Crystal record: Hf5NbC6 (C2/m)

The starting structure is that of HfC (Fm-3m), with 1/6 of the Hf replaced by Nb in one ordered arrangement.

Method
We optimised the atoms and lattice with plane-wave r2SCAN in VASP, keeping the symmetry. For comparison we relaxed it with PBE (VASP) and the machine-learned potential MACE-MPA-0.

Computing times, on virtual CPUs of a shared server
Method | k-points | One run
r2SCAN (VASP) | 10×6×10 | not given
r2SCAN (GPAW) | 10×6×10 | 22 min on 8 CPUs
PBE (VASP) | 10×6×10 | not given
TPSS (VASP) | 10×6×10 | not given
MACE-MPA-0 | n/a | under 1 s on 1 CPU
One run is the wall time to compute the 12-atom cell from scratch, at fixed geometry with those k-points, plus any analysis of its bands, orbitals and charges, which differs between methods.

The density of states is a broadened average over interpolated bands, and can be 20% or more from the value at the Fermi level itself. The formation energy's elemental references include diamond-cubic C. The k-mesh alone can make changes of about 3% in the density of states, so its trend here is hardly resolved.

Structure
Monoclinic, C2/m (No. 12), with a = 16.917 Å, b = 3.256 Å, c = 5.639 Å, β = 109.4°
C 4i (0.0819, 0, 0.753), 4i (0.2500, 0, 0.250), 4i (0.5814, 0, 0.245)
Nb 2a (0, 0, 0)
Hf 4i (2/3, 0, 0.001), 2d (0, 1/2, 1/2), 4i (0.1659, 0, 0.498)

Stability
At 0 K, MACE-MPA-0 finds no imaginary vibration in a supercell of 24 atoms.

Properties
Property | Method and value
Formation energy (eV/atom) | r2SCAN gives −1.119, PBE gives −0.963, MACE-MPA-0 gives −0.959
Volume per atom (Å³) | r2SCAN gives 12.21, PBE gives 12.30, MACE-MPA-0 gives 12.35
Bulk modulus (GPa) | MACE-MPA-0 gives 293
Density of states within 0.4 eV of E_F (states/eV per atom) | r2SCAN gives 0.16, PBE gives 0.18

It has no band gap in r2SCAN, and the states at the Fermi level are mainly C p and Hf d.